Relaxed structures: Mg2Au3Ag4

Hydrostatic pressure was applied to Mg2Au3Ag4. The atoms and the lattice relaxed at each pressure.

Mg2Au3Ag4 (C2/m), relaxed in MS-PBEl (VASP):
{"group": "C2/m", "cell": {"a": 9.277, "b": 4.099, "c": 8.632, "beta": 109.78}, "sites": [["Ag", "4i", 0.0012, 0, 0.6679], ["Ag", "4i", 0.1667, 0.5, 0.8915], ["Au", "2a", 0, 0, 0], ["Au", "4i", 0.1675, 0.5, 0.5572], ["Mg", "4i", 0.1677, 0.5, 0.227]]}

Mg2Au3Ag4 (C2/m), at 5 GPa, relaxed in r2SCAN (VASP):
{"group": "C2/m", "cell": {"a": 9.252, "b": 4.035, "c": 8.558, "beta": 110.5}, "sites": [["Ag", "4i", 0.0029, 0, 0.6687], ["Ag", "4i", 0.1669, 0.5, 0.892], ["Au", "2a", 0, 0, 0], ["Au", "4i", 0.1696, 0.5, 0.5594], ["Mg", "4i", 0.1666, 0.5, 0.2266]]}

Mg2Au3Ag4 (C2/m), at 5 GPa, relaxed in PBEsol (VASP):
{"group": "C2/m", "cell": {"a": 9.107, "b": 4.02, "c": 8.479, "beta": 109.87}, "sites": [["Ag", "4i", 0.0024, 0, 0.6686], ["Ag", "4i", 0.1669, 0.5, 0.8918], ["Au", "2a", 0, 0, 0], ["Au", "4i", 0.1682, 0.5, 0.558], ["Mg", "4i", 0.167, 0.5, 0.226]]}

Mg2Au3Ag4 (C2/m), at 5 GPa, relaxed in MS-PBEl (VASP):
{"group": "C2/m", "cell": {"a": 9.137, "b": 4.041, "c": 8.522, "beta": 109.72}, "sites": [["Ag", "4i", 0.0017, 0, 0.6683], ["Ag", "4i", 0.1669, 0.5, 0.8915], ["Au", "2a", 0, 0, 0], ["Au", "4i", 0.1678, 0.5, 0.5573], ["Mg", "4i", 0.1673, 0.5, 0.2262]]}

Mg2Au3Ag4 (C2/m), at 10 GPa, relaxed in r2SCAN (VASP):
{"group": "C2/m", "cell": {"a": 9.138, "b": 3.987, "c": 8.469, "beta": 110.43}, "sites": [["Ag", "4i", 0.0031, 0, 0.6691], ["Ag", "4i", 0.167, 0.5, 0.8919], ["Au", "2a", 0, 0, 0], ["Au", "4i", 0.1696, 0.5, 0.5593], ["Mg", "4i", 0.1664, 0.5, 0.226]]}

Mg2Au3Ag4 (C2/m), at 10 GPa, relaxed in PBEsol (VASP):
{"group": "C2/m", "cell": {"a": 9.007, "b": 3.975, "c": 8.393, "beta": 109.86}, "sites": [["Ag", "4i", 0.0027, 0, 0.669], ["Ag", "4i", 0.167, 0.5, 0.8918], ["Au", "2a", 0, 0, 0], ["Au", "4i", 0.1684, 0.5, 0.558], ["Mg", "4i", 0.1668, 0.5, 0.2255]]}

Mg2Au3Ag4 (C2/m), at 10 GPa, relaxed in MS-PBEl (VASP):
{"group": "C2/m", "cell": {"a": 9.031, "b": 3.993, "c": 8.429, "beta": 109.63}, "sites": [["Ag", "4i", 0.0021, 0, 0.6687], ["Ag", "4i", 0.1671, 0.5, 0.8916], ["Au", "2a", 0, 0, 0], ["Au", "4i", 0.1681, 0.5, 0.5573], ["Mg", "4i", 0.167, 0.5, 0.2256]]}

Mg2Au3Ag4 (C2/m), at 20 GPa, relaxed in r2SCAN (VASP):
{"group": "C2/m", "cell": {"a": 8.963, "b": 3.912, "c": 8.325, "beta": 110.39}, "sites": [["Ag", "4i", 0.0034, 0, 0.6696], ["Ag", "4i", 0.1672, 0.5, 0.892], ["Au", "2a", 0, 0, 0], ["Au", "4i", 0.1697, 0.5, 0.5593], ["Mg", "4i", 0.1662, 0.5, 0.2252]]}

Mg2Au3Ag4 (C2/m), at 20 GPa, relaxed in PBEsol (VASP):
{"group": "C2/m", "cell": {"a": 8.851, "b": 3.9, "c": 8.259, "beta": 109.89}, "sites": [["Ag", "4i", 0.0031, 0, 0.6695], ["Ag", "4i", 0.1672, 0.5, 0.8918], ["Au", "2a", 0, 0, 0], ["Au", "4i", 0.1687, 0.5, 0.5582], ["Mg", "4i", 0.1665, 0.5, 0.2248]]}

Mg2Au3Ag4 (C2/m), at 20 GPa, relaxed in MS-PBEl (VASP):
{"group": "C2/m", "cell": {"a": 8.865, "b": 3.917, "c": 8.288, "beta": 109.65}, "sites": [["Ag", "4i", 0.0026, 0, 0.6693], ["Ag", "4i", 0.1671, 0.5, 0.8916], ["Au", "2a", 0, 0, 0], ["Au", "4i", 0.1684, 0.5, 0.5575], ["Mg", "4i", 0.1667, 0.5, 0.2249]]}
